Relaxed structures: Cu3ZnAl2

The crystal structure of Cu3ZnAl2 was changed from Immm to Imma or P4/mmm. The composition was held, and the atoms and the lattice relaxed within each structure's symmetry.

Cu3ZnAl2 (Immm), relaxed in PBEsol (GPAW):
{"group": "Immm", "cell": {"a": 4.128, "b": 5.971, "c": 12.381}, "sites": [["Al", "2a", 0, 0, 0], ["Al", "2d", 0, 0.5, 0], ["Al", "4j", 0, 0.5, 0.3317], ["Cu", "4h", 0, 0.2517, 0.5], ["Cu", "8l", 0, 0.249, 0.1661], ["Zn", "4i", 0, 0, 0.3337]]}

Cu3ZnAl2 (Imma), relaxed in PBEsol (GPAW):
{"group": "Imma", "cell": {"a": 4.191, "b": 5.797, "c": 12.565}, "sites": [["Al", "4e", 0, 0.25, 0.1666], ["Al", "4e", 0, 0.25, 0.5012], ["Cu", "4a", 0, 0, 0], ["Cu", "8h", 0, 0.0025, 0.3336], ["Zn", "4e", 0, 0.25, 0.8322]]}

Cu3ZnAl2 (P4/mmm), unstable to distortion according to a learned potential, relaxed in PBEsol (GPAW):
{"group": "P4/mmm", "cell": {"a": 3.021, "c": 8.382}, "sites": [["Al", "2h", 0.5, 0.5, 0.1697], ["Cu", "1a", 0, 0, 0], ["Cu", "2g", 0, 0, 0.3342], ["Zn", "1d", 0.5, 0.5, 0.5]]}
